Relaxed structures: NbAu6Ag

A uniaxial stress strained NbAu6Ag along [001]. Positive strain is tensile. Indices refer to the conventional cell of the ordered crystal (C2/m). On the tetragonal axes of the simpler crystal in which Nb and Ag aren't told apart, [001] is of the type <100>. The atoms and the rest of the lattice relaxed, so that the only stress is the imposed one.

NbAu6Ag (C2/m), relaxed in PBEsol (GPAW):
{"group": "C2/m", "cell": {"a": 9.043, "b": 4.116, "c": 8.284, "beta": 117.39}, "sites": [["Ag", "2c", 0, 0, 0.5], ["Au", "4i", 0.0046, 0.5, 0.2465], ["Au", "4i", 0.2496, 0, 0.8788], ["Au", "4i", 0.2496, 0, 0.3718], ["Nb", "2a", 0, 0, 0]]}

NbAu6Ag (C2/m), -1.2% uniaxial strain along [001], relaxed in r2SCAN (VASP):
{"group": "C2/m", "cell": {"a": 9.076, "b": 4.176, "c": 8.254, "beta": 117.01}, "sites": [["Ag", "2c", 0, 0, 0.5], ["Au", "4i", 0.005, 0.5, 0.2464], ["Au", "4i", 0.2487, 0, 0.3709], ["Au", "4i", 0.2496, 0, 0.8792], ["Nb", "2a", 0, 0, 0]]}

NbAu6Ag (C2/m), -1.2% uniaxial strain along [001], relaxed in PBEsol (GPAW):
{"group": "C2/m", "cell": {"a": 9.06, "b": 4.131, "c": 8.185, "beta": 116.86}, "sites": [["Ag", "2c", 0, 0, 0.5], ["Au", "4i", 0.004, 0.5, 0.2468], ["Au", "4i", 0.249, 0, 0.3717], ["Au", "4i", 0.2499, 0.5, 0.1211], ["Nb", "2a", 0, 0, 0]]}

NbAu6Ag (C2/m), -2.4% uniaxial strain along [001], relaxed in r2SCAN (VASP):
{"group": "C2/m", "cell": {"a": 9.097, "b": 4.191, "c": 8.154, "beta": 116.48}, "sites": [["Ag", "2c", 0, 0, 0.5], ["Au", "4i", 0.0045, 0.5, 0.2466], ["Au", "4i", 0.2482, 0, 0.3709], ["Au", "4i", 0.2499, 0.5, 0.1207], ["Nb", "2a", 0, 0, 0]]}

NbAu6Ag (C2/m), -2.4% uniaxial strain along [001], relaxed in PBEsol (GPAW):
{"group": "C2/m", "cell": {"a": 9.079, "b": 4.148, "c": 8.085, "beta": 116.35}, "sites": [["Ag", "2c", 0, 0, 0.5], ["Au", "4i", 0.0035, 0.5, 0.2471], ["Au", "4i", 0.2484, 0, 0.3716], ["Au", "4i", 0.2495, 0.5, 0.1211], ["Nb", "2a", 0, 0, 0]]}

NbAu6Ag (C2/m), -3.6% uniaxial strain along [001], relaxed in r2SCAN (VASP):
{"group": "C2/m", "cell": {"a": 9.12, "b": 4.209, "c": 8.054, "beta": 115.96}, "sites": [["Ag", "2c", 0, 0, 0.5], ["Au", "4i", 0.004, 0.5, 0.2469], ["Au", "4i", 0.2478, 0, 0.3709], ["Au", "4i", 0.2495, 0.5, 0.1207], ["Nb", "2a", 0, 0, 0]]}

NbAu6Ag (C2/m), -3.6% uniaxial strain along [001], relaxed in PBEsol (GPAW):
{"group": "C2/m", "cell": {"a": 9.097, "b": 4.168, "c": 7.986, "beta": 115.85}, "sites": [["Ag", "2c", 0, 0, 0.5], ["Au", "4i", 0.0029, 0.5, 0.2474], ["Au", "4i", 0.2479, 0, 0.3716], ["Au", "4i", 0.249, 0.5, 0.1212], ["Nb", "2a", 0, 0, 0]]}

NbAu6Ag (C2/m), -3.6% uniaxial strain along [001], other dimensions held, relaxed in r2SCAN (VASP):
{"group": "C2/m", "cell": {"a": 8.988, "b": 4.162, "c": 8.054, "beta": 116.69}, "sites": [["Ag", "2c", 0, 0, 0.5], ["Au", "4i", 0.0039, 0.5, 0.2474], ["Au", "4i", 0.2488, 0, 0.372], ["Au", "4i", 0.2499, 0, 0.8784], ["Nb", "2a", 0, 0, 0]]}

NbAu6Ag (C2/m), -3.6% uniaxial strain along [001], other dimensions held, relaxed in PBEsol (GPAW):
{"group": "C2/m", "cell": {"a": 8.976, "b": 4.116, "c": 7.986, "beta": 116.55}, "sites": [["Ag", "2c", 0, 0, 0.5], ["Au", "4i", 0.0031, 0.5, 0.2478], ["Au", "4i", 0.2489, 0, 0.3725], ["Au", "4i", 0.2498, 0.5, 0.1219], ["Nb", "2a", 0, 0, 0]]}
